Relaxed structures: CdSnSCl2

In CdSnSCl2, a fraction x of the Cd atoms was replaced by Zn. Every composition used one cell of 10 atoms with 2 of these sites, and the atoms and the lattice relaxed.

CdSnSCl2 (Cmcm), relaxed in rev-vdW-DF2 (VASP):
{"group": "Cmcm", "cell": {"a": 4.056, "b": 12.985, "c": 9.371}, "sites": [["Cd", "4a", 0, 0, 0], ["Cl", "8f", 0, 0.3584, 0.0495], ["S", "4c", 0, 0.0747, 0.25], ["Sn", "4c", 0, 0.2884, 0.75]]}

ZnCdSn2S2Cl4 (C2/m), relaxed in rev-vdW-DF2 (VASP) (doubtful: two programs disagree under rev-vdW-DF2):
{"group": "C2/m", "cell": {"a": 12.859, "b": 4.009, "c": 9.155, "beta": 92.08}, "sites": [["Cd", "2c", 0, 0, 0.5], ["Cl", "4i", 0.1354, 0.5, 0.9442], ["Cl", "4i", 0.1407, 0.5, 0.547], ["S", "4i", 0.0685, 0, 0.236], ["Sn", "4i", 0.2089, 0.5, 0.2371], ["Zn", "2a", 0, 0, 0]]}
